Relaxed structures: Zr2N

In Zr2N, every Zr atom was replaced by Ti or Hf. Each began in the structure of Zr2N, and the atoms and the lattice relaxed within its symmetry.

Hf2N (P42/mnm), unstable to distortion according to a learned potential, relaxed in PBEsol (GPAW) (doubtful):
{"group": "P4_2/mnm", "cell": {"a": 5.304, "c": 3.232}, "sites": [["Hf", "4f", 0.2046, 0.7954, 0.5], ["N", "2a", 0, 0, 0]]}

Ti2N (P42/mnm), held on the lattice of Zr2N, relaxed in PBEsol (GPAW):
{"group": "P4_2/mnm", "cell": {"a": 5.361, "c": 3.27}, "sites": [["N", "2a", 0, 0, 0], ["Ti", "4f", 0.1917, 0.8083, 0.5]]}
